Crystal record: Ni7RuSi12 (C222)

Ni7RuSi12 was derived from Co2Si3 (P-4c2) by replacing Co by Pt, then replacing Pt by Ru, then replacing 87.5% of the Ru by Ni in an ordered pattern.

How was it computed?
r2SCAN: meta-GGA DFT (VASP), gave the structure
PBEsol: plane-wave DFT (VASP), relaxed for itself
MACE-MPA-0: machine-learned potential, relaxed for itself
mTASK: meta-GGA DFT (VASP), at the r2SCAN geometry

Computing times, on virtual CPUs of a shared Intel Xeon server
Method | k-points | One run
r2SCAN (VASP) | 6×6×4 | 4.6 min on 8 CPUs
PBEsol (VASP) | 6×6×4 | 3.3 min on 4 CPUs
mTASK (VASP) | 6×6×4 | 25 min on 6 CPUs
MACE-MPA-0 | n/a | under 1 s on 1 CPU
One run is the wall time to compute the 20-atom cell from scratch, at fixed geometry with those k-points, plus any analysis of its bands, orbitals and charges, which differs between methods.

A machine-learned potential finds that this structure, once disturbed, distorts and gains at least 48 meV per atom. The properties listed below are for a state with no moment on Ni. mTASK is a more strongly nonlocal form of the meta-GGA TASK, made for the gaps of low-dimensional materials. The density of states is a broadened average over interpolated bands, and can be 20% or more from the value at the Fermi level itself.

What does the calculation predict?
Property | r2SCAN | PBEsol | MACE-MPA-0 | mTASK
Formation energy (eV/atom) | −0.140 | −0.296 | −0.240 | n/a
Volume per atom (Å³) | 12.74 | 12.65 | 12.72 | n/a
Density of states within 0.4 eV of E_F (states/eV per atom) | 0.39 | 0.42 | n/a | 0.35

It has no band gap in r2SCAN.

What is known of its stability?
At 0 K, MACE-MPA-0 finds it unstable, with imaginary vibration at the zone centre (down to 80i cm⁻¹).

Where are the atoms?
The crystal is orthorhombic, C222 (No. 21), with a = 7.762 Å, b = 7.844 Å, c = 8.368 Å. Its sites are Si 4g (0, 0.327, 0), 4f (0.329, 0, 1/2), 8l (0.080, 0.238, 0.347), 8l (0.267, 0.584, 0.148); Ni 2a (0, 0, 0), 4j (0, 1/2, 0.248), 4k (1/4, 1/4, 0.121), 4k (1/4, 1/4, 0.620); Ru 2d (0, 0, 1/2).